Relaxed structures: Cd6S3Se2Te

A uniaxial stress strained Cd6S3Se2Te along [010]. Positive strain is tensile. Indices refer to the conventional cell of the ordered crystal (Cm). The atoms and the rest of the lattice relaxed, so that the only stress is the imposed one.

Cd6S3Se2Te (Cm), -0.8% uniaxial strain along [010], relaxed in PBEsol (VASP):
{"group": "Cm", "cell": {"a": 22.242, "b": 4.231, "c": 6.961, "beta": 90.12}, "sites": [["Cd", "2a", 0.0503, 0.5, 0.9929], ["Cd", "2a", 0.1051, 0, 0.4994], ["Cd", "2a", 0.2271, 0, 0.9694], ["Cd", "2a", 0.288, 0.5, 0.5136], ["Cd", "2a", 0.3902, 0.5, 0.0118], ["Cd", "2a", 0.4397, 0, 0.5154], ["S", "2a", 0.2837, 0.5, 0.8755], ["S", "2a", 0.3926, 0.5, 0.3787], ["S", "2a", 0.441, 0, 0.8815], ["Se", "2a", 0.0487, 0.5, 0.3721], ["Se", "2a", 0.1109, 0, 0.8758], ["Te", "2a", 0.2228, 0, 0.3693]]}

Cd6S3Se2Te (Cm), +0.8% uniaxial strain along [010], relaxed in PBEsol (VASP):
{"group": "Cm", "cell": {"a": 22.069, "b": 4.3, "c": 6.936, "beta": 90.07}, "sites": [["Cd", "2a", 0.05, 0.5, 0.9919], ["Cd", "2a", 0.1052, 0, 0.4982], ["Cd", "2a", 0.2268, 0, 0.968], ["Cd", "2a", 0.2883, 0.5, 0.513], ["Cd", "2a", 0.3899, 0.5, 0.0115], ["Cd", "2a", 0.4398, 0, 0.5147], ["S", "2a", 0.2824, 0.5, 0.8763], ["S", "2a", 0.3941, 0.5, 0.3798], ["S", "2a", 0.4396, 0, 0.8824], ["Se", "2a", 0.05, 0.5, 0.3729], ["Se", "2a", 0.1095, 0, 0.8766], ["Te", "2a", 0.2242, 0, 0.37]]}

Cd6S3Se2Te (Cm), +1.6% uniaxial strain along [010], relaxed in PBEsol (VASP):
{"group": "Cm", "cell": {"a": 21.98, "b": 4.334, "c": 6.923, "beta": 90.04}, "sites": [["Cd", "2a", 0.0498, 0.5, 0.9914], ["Cd", "2a", 0.1053, 0, 0.4975], ["Cd", "2a", 0.2267, 0, 0.9673], ["Cd", "2a", 0.2884, 0.5, 0.5127], ["Cd", "2a", 0.3898, 0.5, 0.0114], ["Cd", "2a", 0.4399, 0, 0.5144], ["S", "2a", 0.2818, 0.5, 0.8767], ["S", "2a", 0.3949, 0.5, 0.3803], ["S", "2a", 0.4389, 0, 0.8829], ["Se", "2a", 0.0507, 0.5, 0.3732], ["Se", "2a", 0.1088, 0, 0.8769], ["Te", "2a", 0.225, 0, 0.3704]]}

Cd6S3Se2Te (Cm), +1.6% uniaxial strain along [010], other dimensions held, relaxed in PBEsol (VASP):
{"group": "Cm", "cell": {"a": 22.156, "b": 4.334, "c": 6.949, "beta": 90.1}, "sites": [["Cd", "2a", 0.05, 0.5, 0.9915], ["Cd", "2a", 0.1051, 0, 0.4979], ["Cd", "2a", 0.2269, 0, 0.9682], ["Cd", "2a", 0.2882, 0.5, 0.5125], ["Cd", "2a", 0.39, 0.5, 0.0107], ["Cd", "2a", 0.4399, 0, 0.5138], ["S", "2a", 0.2822, 0.5, 0.8766], ["S", "2a", 0.3941, 0.5, 0.3801], ["S", "2a", 0.4396, 0, 0.8825], ["Se", "2a", 0.0502, 0.5, 0.3733], ["Se", "2a", 0.1094, 0, 0.877], ["Te", "2a", 0.2244, 0, 0.371]]}
